Relaxed structures: HfNb4WC4

One point defect at a time was put into HfNb4WC4: C vacancy (next to 2 Hf, 3 Nb and 1 W); C vacancy (next to 1 Hf, 3 Nb and 2 W). The perfect cell has 30 atoms. Its lattice was held, and the atoms relaxed.

HfNb4WC4 (P-1), relaxed in r2SCAN:
{"group": "P-1", "cell": {"a": 3.163, "b": 5.473, "c": 7.703, "alpha": 96.73, "beta": 101.85, "gamma": 90.0}, "sites": [["C", "2i", 0.0871, 0.6891, 0.1741], ["C", "2i", 0.4107, 0.7983, 0.8213], ["Hf", "1a", 0, 0, 0], ["Nb", "2i", 0.1682, 0.3906, 0.3367], ["Nb", "2i", 0.3341, 0.1126, 0.6675], ["W", "1e", 0.5, 0.5, 0]]}

HfNb4WC4 (P-1), relaxed in PBEsol:
{"group": "P-1", "cell": {"a": 3.142, "b": 5.439, "c": 7.648, "alpha": 83.29, "beta": 78.15, "gamma": 90.0}, "sites": [["C", "2i", 0.0872, 0.689, 0.8255], ["C", "2i", 0.4104, 0.7979, 0.1791], ["Hf", "1a", 0, 0, 0], ["Nb", "2i", 0.1685, 0.3902, 0.6634], ["Nb", "2i", 0.3335, 0.1128, 0.3323], ["W", "1e", 0.5, 0.5, 0]]}

A neutral C vacancy (next to 2 Hf, 3 Nb and 1 W) in HfNb4WC4 (P-1), 30-atom cell, relaxed in r2SCAN:
29
Lattice="-0.6692 -3.1632 5.4323 0.6692 -6.3265 -5.4323 7.5391 4.7449 0.0197" pbc="T T T"
Nb 5.622 -3.17 -4.786
C 6.689 -1.581 -3.729
Nb 2.95 -3.156 -3.3
W 0.356 -7.888 -2.707
W 7.783 -0.005 -2.643
Nb 5.253 -4.757 -2.109
Nb 5.246 -1.593 -2.108
C 1.524 -6.32 -1.71
C 1.522 -3.168 -1.698
C 6.324 -3.168 -1.08
C 6.345 -0.026 -1.06
Nb 2.545 -4.758 -0.625
Nb 2.572 -1.554 -0.596
Hf 0.001 -3.159 0.011
Hf 7.537 -1.586 0.016
Nb 4.974 -3.168 0.634
Nb 4.965 -0.021 0.63
C 1.213 -4.748 1.111
C 1.212 -1.576 1.098
C 6.016 -1.588 1.71
C 6.017 1.579 1.707
Nb 2.289 -3.159 2.116
Nb 2.281 0.032 2.095
W -0.315 -4.761 2.716
Nb 4.583 -1.583 3.342
C 0.861 -3.155 3.741
C 5.672 0.023 4.38
Nb 1.975 -1.57 4.753
Hf 6.856 1.574 5.432

A neutral C vacancy (next to 2 Hf, 3 Nb and 1 W) in HfNb4WC4 (P-1), 30-atom cell, relaxed in PBEsol:
29
Lattice="-0.6639 -3.1423 5.3981 0.6639 -6.2849 -5.3983 7.4849 4.7136 0.0203" pbc="T T T"
Nb 5.584 -3.148 -4.757
C 6.64 -1.569 -3.703
Nb 2.93 -3.14 -3.285
W 0.349 -7.838 -2.692
W 7.73 -0.004 -2.624
Nb 5.216 -4.725 -2.093
Nb 5.206 -1.58 -2.091
C 1.516 -6.278 -1.698
C 1.513 -3.149 -1.689
C 6.276 -3.145 -1.074
C 6.294 -0.025 -1.054
Nb 2.528 -4.725 -0.62
Nb 2.553 -1.549 -0.598
Hf 0.002 -3.139 0.011
Hf 7.484 -1.576 0.017
Nb 4.939 -3.146 0.631
Nb 4.929 -0.018 0.63
C 1.208 -4.719 1.103
C 1.208 -1.564 1.092
C 5.972 -1.578 1.702
C 5.973 1.569 1.699
Nb 2.273 -3.138 2.102
Nb 2.265 0.033 2.079
W -0.318 -4.729 2.698
Nb 4.548 -1.572 3.324
C 0.857 -3.135 3.719
C 5.629 0.02 4.35
Nb 1.959 -1.558 4.726
Hf 6.81 1.564 5.4

A neutral C vacancy (next to 1 Hf, 3 Nb and 2 W) in HfNb4WC4 (P-1), 30-atom cell, relaxed in r2SCAN:
29
Lattice="-0.6692 -3.1632 5.4323 0.6692 -6.3265 -5.4323 7.5391 4.7449 0.0197" pbc="T T T"
Nb 5.599 -3.121 -4.855
C 1.878 -4.743 -4.32
C 6.685 -1.586 -3.745
Nb 2.933 -3.157 -3.273
W 0.41 -7.858 -2.689
W 7.845 -0.008 -2.698
Nb 5.292 -4.742 -2.182
Nb 5.28 -1.605 -2.133
C 1.519 -6.336 -1.677
C 1.483 -3.152 -1.645
C 6.337 -3.173 -1.107
C 6.323 -0.006 -1.082
Nb 2.593 -4.743 -0.593
Nb 2.586 -1.566 -0.576
Hf 7.536 -1.575 0.033
Hf 7.522 1.582 0.037
Nb 4.947 -3.166 0.597
Nb 4.934 -0.051 0.585
C 1.21 -4.745 1.109
C 1.21 -1.582 1.109
C 6.011 -1.582 1.697
Nb 2.261 -3.168 2.135
Nb 2.277 0.007 2.142
W -0.29 -4.787 2.749
Nb 4.612 -1.571 3.333
C 0.844 -3.163 3.745
C 5.665 0.014 4.334
Nb 1.916 -1.586 4.856
Hf 6.86 1.577 5.44

A neutral C vacancy (next to 1 Hf, 3 Nb and 2 W) in HfNb4WC4 (P-1), 30-atom cell, relaxed in PBEsol:
29
Lattice="-0.6639 -3.1423 5.3981 0.6639 -6.2849 -5.3983 7.4849 4.7136 0.0203" pbc="T T T"
Nb 5.558 -3.103 -4.825
C 1.866 -4.712 -4.291
C 6.635 -1.578 -3.719
Nb 2.913 -3.137 -3.255
W 0.402 -7.804 -2.672
W 7.794 -0.007 -2.679
Nb 5.255 -4.711 -2.17
Nb 5.24 -1.592 -2.115
C 1.511 -6.292 -1.665
C 1.477 -3.134 -1.634
C 6.288 -3.153 -1.102
C 6.274 -0.004 -1.074
Nb 2.573 -4.711 -0.589
Nb 2.568 -1.559 -0.574
Hf 7.482 -1.565 0.032
Hf 7.465 1.572 0.038
Nb 4.915 -3.146 0.594
Nb 4.896 -0.046 0.583
C 1.202 -4.713 1.103
C 1.202 -1.572 1.103
C 5.967 -1.569 1.688
Nb 2.245 -3.147 2.119
Nb 2.261 0.006 2.127
W -0.288 -4.758 2.732
Nb 4.58 -1.561 3.312
C 0.84 -3.143 3.721
C 5.621 0.014 4.305
Nb 1.901 -1.575 4.825
Hf 6.813 1.567 5.408
